Relaxed structures: Pt2InF8

Biaxial strain was applied to Pt2InF8 in the (010) plane. Positive strain is tensile. Indices refer to the conventional cell of the ordered crystal (C2/m). The atoms and the rest of the lattice relaxed, so that the only stress is the imposed one.

Pt2InF8 (C2/m), relaxed in r2SCAN (our DFT code):
{"group": "C2/m", "cell": {"a": 8.441, "b": 6.956, "c": 5.797, "beta": 99.82}, "sites": [["F", "4i", 0.1314, 0.5, 0.6513], ["F", "4i", 0.2144, 0, 0.8733], ["F", "8j", 0.0743, 0.2153, 0.2442], ["In", "2a", 0, 0, 0], ["Pt", "4i", 0.0685, 0.5, 0.2279]]}

Pt2InF8 (C2/m), relaxed in PBEsol (VASP):
{"group": "C2/m", "cell": {"a": 8.42, "b": 7.059, "c": 5.648, "beta": 100.34}, "sites": [["F", "4i", 0.1367, 0.5, 0.641], ["F", "4i", 0.2172, 0, 0.8714], ["F", "8j", 0.0723, 0.2186, 0.2481], ["In", "2a", 0, 0, 0], ["Pt", "4i", 0.0651, 0.5, 0.2293]]}

Pt2InF8 (C2/m), relaxed in r2SCAN+SOC (our DFT code):
{"group": "C2/m", "cell": {"a": 8.457, "b": 6.964, "c": 5.794, "beta": 99.94}, "sites": [["F", "4i", 0.1309, 0.5, 0.6532], ["F", "4i", 0.2128, 0, 0.8702], ["F", "8j", 0.0756, 0.215, 0.2441], ["In", "2a", 0, 0, 0], ["Pt", "4i", 0.0697, 0.5, 0.2285]]}

Pt2InF8 (C2/m), +1% biaxial strain in the (010) plane, relaxed in r2SCAN (our DFT code):
{"group": "C2/m", "cell": {"a": 8.528, "b": 6.934, "c": 5.845, "beta": 100.03}, "sites": [["F", "4i", 0.1273, 0.5, 0.6535], ["F", "4i", 0.214, 0, 0.8748], ["F", "8j", 0.0758, 0.2145, 0.243], ["In", "2a", 0, 0, 0], ["Pt", "4i", 0.0703, 0.5, 0.2271]]}

Pt2InF8 (C2/m), +1% biaxial strain in the (010) plane, relaxed in PBEsol (VASP):
{"group": "C2/m", "cell": {"a": 8.51, "b": 7.013, "c": 5.704, "beta": 100.27}, "sites": [["F", "4i", 0.1323, 0.5, 0.6431], ["F", "4i", 0.2173, 0, 0.8738], ["F", "8j", 0.0736, 0.2172, 0.2474], ["In", "2a", 0, 0, 0], ["Pt", "4i", 0.0668, 0.5, 0.2284]]}

Pt2InF8 (C2/m), +1% biaxial strain in the (010) plane, relaxed in r2SCAN+SOC (our DFT code):
{"group": "C2/m", "cell": {"a": 8.544, "b": 6.942, "c": 5.846, "beta": 100.04}, "sites": [["F", "4i", 0.1269, 0.5, 0.6548], ["F", "4i", 0.2128, 0, 0.8727], ["F", "8j", 0.0768, 0.2142, 0.2427], ["In", "2a", 0, 0, 0], ["Pt", "4i", 0.0713, 0.5, 0.2275]]}

Pt2InF8 (C2/m), +2% biaxial strain in the (010) plane, relaxed in r2SCAN (our DFT code):
{"group": "C2/m", "cell": {"a": 8.612, "b": 6.914, "c": 5.903, "beta": 100.03}, "sites": [["F", "4i", 0.1235, 0.5, 0.6552], ["F", "4i", 0.2141, 0, 0.877], ["F", "8j", 0.0767, 0.2138, 0.2412], ["In", "2a", 0, 0, 0], ["Pt", "4i", 0.0717, 0.5, 0.2258]]}

Pt2InF8 (C2/m), +2% biaxial strain in the (010) plane, relaxed in PBEsol (VASP):
{"group": "C2/m", "cell": {"a": 8.594, "b": 6.966, "c": 5.761, "beta": 100.27}, "sites": [["F", "4i", 0.1279, 0.5, 0.6474], ["F", "4i", 0.2158, 0, 0.873], ["F", "8j", 0.0757, 0.2157, 0.2466], ["In", "2a", 0, 0, 0], ["Pt", "4i", 0.0691, 0.5, 0.2278]]}

Pt2InF8 (C2/m), +2% biaxial strain in the (010) plane, relaxed in r2SCAN+SOC (our DFT code):
{"group": "C2/m", "cell": {"a": 8.628, "b": 6.922, "c": 5.904, "beta": 100.04}, "sites": [["F", "4i", 0.123, 0.5, 0.6569], ["F", "4i", 0.2128, 0, 0.8748], ["F", "8j", 0.0778, 0.2135, 0.2408], ["In", "2a", 0, 0, 0], ["Pt", "4i", 0.0728, 0.5, 0.2262]]}

Pt2InF8 (C2/m), +3% biaxial strain in the (010) plane, relaxed in r2SCAN (our DFT code):
{"group": "C2/m", "cell": {"a": 8.696, "b": 6.896, "c": 5.961, "beta": 100.03}, "sites": [["F", "4i", 0.1198, 0.5, 0.6585], ["F", "4i", 0.2136, 0, 0.878], ["F", "8j", 0.078, 0.2132, 0.2391], ["In", "2a", 0, 0, 0], ["Pt", "4i", 0.0734, 0.5, 0.2242]]}

Pt2InF8 (C2/m), +3% biaxial strain in the (010) plane, relaxed in PBEsol (VASP):
{"group": "C2/m", "cell": {"a": 8.678, "b": 6.928, "c": 5.817, "beta": 100.27}, "sites": [["F", "4i", 0.1237, 0.5, 0.6516], ["F", "4i", 0.2148, 0, 0.8731], ["F", "8j", 0.0776, 0.2144, 0.2454], ["In", "2a", 0, 0, 0], ["Pt", "4i", 0.0714, 0.5, 0.2268]]}

Pt2InF8 (C2/m), +3% biaxial strain in the (010) plane, relaxed in r2SCAN+SOC (our DFT code):
{"group": "C2/m", "cell": {"a": 8.713, "b": 6.905, "c": 5.961, "beta": 100.04}, "sites": [["F", "4i", 0.1192, 0.5, 0.66], ["F", "4i", 0.2123, 0, 0.876], ["F", "8j", 0.0791, 0.2128, 0.2387], ["In", "2a", 0, 0, 0], ["Pt", "4i", 0.0746, 0.5, 0.2247]]}

Pt2InF8 (C2/m), +3% biaxial strain in the (010) plane, other dimensions held, relaxed in r2SCAN (our DFT code):
{"group": "C2/m", "cell": {"a": 8.696, "b": 6.957, "c": 5.961, "beta": 100.03}, "sites": [["F", "4i", 0.1199, 0.5, 0.6586], ["F", "4i", 0.2135, 0, 0.8783], ["F", "8j", 0.0772, 0.215, 0.2367], ["In", "2a", 0, 0, 0], ["Pt", "4i", 0.073, 0.5, 0.2233]]}

Pt2InF8 (C2/m), +3% biaxial strain in the (010) plane, other dimensions held, relaxed in PBEsol (VASP):
{"group": "C2/m", "cell": {"a": 8.678, "b": 7.057, "c": 5.817, "beta": 100.27}, "sites": [["F", "4i", 0.1245, 0.5, 0.6484], ["F", "4i", 0.2165, 0, 0.8766], ["F", "8j", 0.0748, 0.2182, 0.2406], ["In", "2a", 0, 0, 0], ["Pt", "4i", 0.0695, 0.5, 0.2255]]}

Pt2InF8 (C2/m), +3% biaxial strain in the (010) plane, other dimensions held, relaxed in r2SCAN+SOC (our DFT code):
{"group": "C2/m", "cell": {"a": 8.713, "b": 6.965, "c": 5.961, "beta": 100.04}, "sites": [["F", "4i", 0.1193, 0.5, 0.6603], ["F", "4i", 0.2121, 0, 0.8762], ["F", "8j", 0.0783, 0.2146, 0.2362], ["In", "2a", 0, 0, 0], ["Pt", "4i", 0.0743, 0.5, 0.2238]]}
